Relaxed structures: TaMnSi4

Films of TaMnSi4 with (100) faces were cut to different thicknesses. Each has the bulk's composition, and bare surfaces. Indices refer to the conventional cell of the ordered crystal (C2/m). On the tetragonal axes of the simpler crystal in which Mn and Ta aren't told apart, (100) is of the type {001}. The in-plane lattice was held at the bulk's, and all atoms relaxed.

The (100) surface of TaMnSi4 (C2/m), 3.9 Å film, spin-polarized, relaxed in PBE (VASP):
6
Lattice="3.2206 0 0 0 6.3215 0 0 0 15.5637" pbc="T T F"
Si 0 3.422 6.556
Si 0 6.099 6.555
Ta 1.61 1.599 7.782
Mn 1.61 4.76 7.782
Si 0 3.422 9.008
Si 0 6.099 9.008

The (100) surface of TaMnSi4 (C2/m), 7.8 Å film, spin-polarized, relaxed in PBE (VASP):
12
Lattice="3.2206 0 0 0 6.3215 0 0 0 19.4752" pbc="T T F"
Si 0 3.569 6.592
Si 0 5.979 6.596
Ta 1.61 1.596 7.601
Mn 1.61 4.787 8.037
Si 0 3.239 9.062
Si 0 6.309 9.123
Si 1.61 1.65 10.352
Si 1.61 4.72 10.413
Mn 0 3.172 11.439
Ta 0 0.041 11.874
Si 1.61 1.981 12.879
Si 1.61 4.39 12.883

The (100) surface of TaMnSi4 (C2/m), 11.7 Å film, spin-polarized, relaxed in PBE (VASP):
18
Lattice="3.2206 0 0 0 6.3215 0 0 0 23.3867" pbc="T T F"
Si 0 3.587 6.56
Si 0 5.981 6.575
Ta 1.61 1.63 7.589
Mn 1.61 4.757 8.043
Si 0 3.244 9.074
Si 0 6.3 9.07
Si 1.61 1.705 10.366
Si 1.61 4.674 10.438
Ta 0 0.038 11.693
Mn 0 3.199 11.693
Si 1.61 1.724 12.948
Si 1.61 4.693 13.021
Si 0 0.098 14.317
Si 0 3.154 14.313
Mn 1.61 1.64 15.343
Ta 1.61 4.768 15.798
Si 0 0.417 16.811
Si 0 2.811 16.826

The (100) surface of TaMnSi4 (C2/m), 15.6 Å film, spin-polarized, relaxed in PBE (VASP):
24
Lattice="3.2206 0 0 0 6.3215 0 0 0 27.2982" pbc="T T F"
Si 0 3.587 6.561
Si 0 5.978 6.575
Ta 1.61 1.628 7.592
Mn 1.61 4.755 8.047
Si 0 3.24 9.076
Si 0 6.3 9.072
Si 1.61 1.696 10.359
Si 1.61 4.675 10.441
Ta 0 0.061 11.695
Mn 0 3.175 11.697
Si 1.61 1.713 12.975
Si 1.61 4.667 12.965
Si 0 0.17 14.333
Si 0 3.124 14.323
Mn 1.61 1.662 15.601
Ta 1.61 4.775 15.603
Si 0 0.161 16.857
Si 0 3.141 16.939
Si 1.61 1.597 18.222
Si 1.61 4.858 18.226
Mn 0 0.082 19.251
Ta 0 3.208 19.706
Si 1.61 1.25 20.737
Si 1.61 5.18 20.723
